BaCoZn3 (Pm-3m)

The starting structure is a calculated one from the Alexandria database (agm002455626).

How was it computed?
Structure relaxed by PBEsol in the program VASP. Relaxed separately: the machine-learned potential SevenNet-l3i5, rMS-RPBEl (VASP) and r2SCAN (VASP).

Computing times, on virtual CPUs of a shared Intel Xeon server
Method | k-points | One run
PBEsol (VASP) | 8×8×8 | not given
rMS-RPBEl (VASP) | 8×8×8 | not given
r2SCAN (VASP) | 8×8×8 | not given
OFR2 (VASP) | 8×8×8 | not given
SevenNet-l3i5 | n/a | under 1 s on 1 CPU
PBEsol+DMFT (w2dynamics) | 14×14×14 | 5 min on 8 CPUs
One run is the wall time to compute the 5-atom cell from scratch, at fixed geometry with those k-points, plus any analysis of its bands, orbitals and charges, which differs between methods. DMFT's k-points and times are for primitive cells, which can have fewer atoms, and one run covers its bands and all the iterations of its loop.

A machine-learned potential finds that this structure, once disturbed, distorts and gains at least 17 meV per atom. The properties listed below are for a state with no moment on Co. rMS-RPBEl is a regularised meta-GGA “made simple”, meant for molecules on metals. The density of states is a broadened average over interpolated bands, and can be 20% or more from the value at the Fermi level itself.

Where are the atoms?
The crystal is cubic (Pm-3m). Its primitive cell in POSCAR format:
BaCoZn3
1.0
4.6832 0 0
0 4.6832 0
0 0 4.6832
Co Zn Ba
1 3 1
Direct
0.5 0.5 0.5
0 0.5 0.5
0.5 0 0.5
0.5 0.5 0
0 0 0

What is known of its stability?
At 0 K, SevenNet-l3i5 finds it unstable, with imaginary vibration at the zone centre (down to 51i cm⁻¹).

What does the calculation predict?
Formation energy (eV/atom): PBEsol gives −0.082, SevenNet-l3i5 gives −0.071, r2SCAN gives −0.069
Volume per atom (Å³): PBEsol gives 20.54, SevenNet-l3i5 gives 21.78, rMS-RPBEl gives 21.29, r2SCAN gives 21.06
Bulk modulus (GPa): SevenNet-l3i5 gives 58
Density of states at E_F (states/eV per atom): PBEsol gives 0.51, rMS-RPBEl gives 0.50, r2SCAN gives 0.49

It has no band gap in PBEsol, and the states at the Fermi level are mainly Co d and Zn p. Dynamical mean-field theory (PBEsol+DMFT in w2dynamics; U = 7.3 eV and J = 0.88 eV on Co d) describes the paramagnet at 600 K. Such results depend on U and J. The paramagnet is a Fermi liquid. It has a mass enhancement of 1.2 and no large unscreened d moment.